Relaxed structures: VO2

Films of VO2 with (010) faces were cut to different thicknesses. Each has the bulk's composition, and bare surfaces. The in-plane lattice was held at the bulk's, and all atoms relaxed.

VO2 (Pnma), spin-polarized, relaxed in PBE (VASP):
{"group": "Pnma", "cell": {"a": 5.94, "b": 3.85, "c": 8.431}, "sites": [["O", "4c", 0.0014, 0.75, 0.9137], ["O", "4c", 0.2477, 0.25, 0.7482], ["V", "4c", 0.0013, 0.75, 0.1356]]}

The (010) surface of VO2 (Pnma), 3.9 Å film, spin-polarized, relaxed in PBE (VASP):
12
Lattice="8.4412 0 0 0 5.9361 0 0 0 14.9302" pbc="T T F"
O 4.705 2.966 6.291
O 7.957 5.934 6.291
O 2.104 1.493 6.635
O 2.116 4.461 6.635
V 1.193 0.006 6.98
V 3.028 2.974 6.98
V 5.414 2.963 7.95
V 7.248 5.931 7.95
O 6.325 1.475 8.295
O 6.337 4.443 8.295
O 0.484 0.002 8.639
O 3.736 2.97 8.639

The (010) surface of VO2 (Pnma), 5.8 Å film, spin-polarized, relaxed in PBE (VASP):
18
Lattice="8.4412 0 0 0 5.9361 0 0 0 16.8604" pbc="T T F"
O 1.944 1.7 5.924
O 2.277 4.668 5.924
V 1.597 0.157 6.756
V 2.624 3.125 6.756
O 4.372 2.91 7.027
O 8.29 5.878 7.027
O 2.219 0.252 8.43
O 5.988 0.956 8.43
V 5.436 2.653 8.43
O 2.002 3.22 8.43
O 6.674 3.924 8.43
V 7.225 5.622 8.43
O 4.372 2.91 9.834
O 8.29 5.878 9.834
V 1.597 0.157 10.105
V 2.624 3.125 10.105
O 1.944 1.7 10.936
O 2.277 4.668 10.936

The (010) surface of VO2 (Pnma), 7.7 Å film, spin-polarized, relaxed in PBE (VASP):
24
Lattice="8.4412 0 0 0 5.9361 0 0 0 18.7906" pbc="T T F"
O 7.935 0.026 6.42
O 2.156 1.42 6.385
O 4.727 2.994 6.42
O 2.064 4.388 6.385
V 3.028 2.933 6.734
V 1.193 5.901 6.734
O 6.325 1.494 8.245
O 6.337 4.462 8.245
V 7.315 0.003 8.264
V 5.347 2.971 8.264
O 3.407 2.93 8.512
O 0.814 5.898 8.512
O 7.628 0.038 10.279
O 5.034 3.006 10.279
O 2.104 1.474 10.546
V 3.094 2.965 10.526
O 2.117 4.442 10.546
V 1.126 5.933 10.526
V 7.249 0.035 12.057
V 5.413 3.003 12.057
O 6.377 1.548 12.405
O 3.715 2.942 12.371
O 6.285 4.516 12.405
O 0.506 5.91 12.371
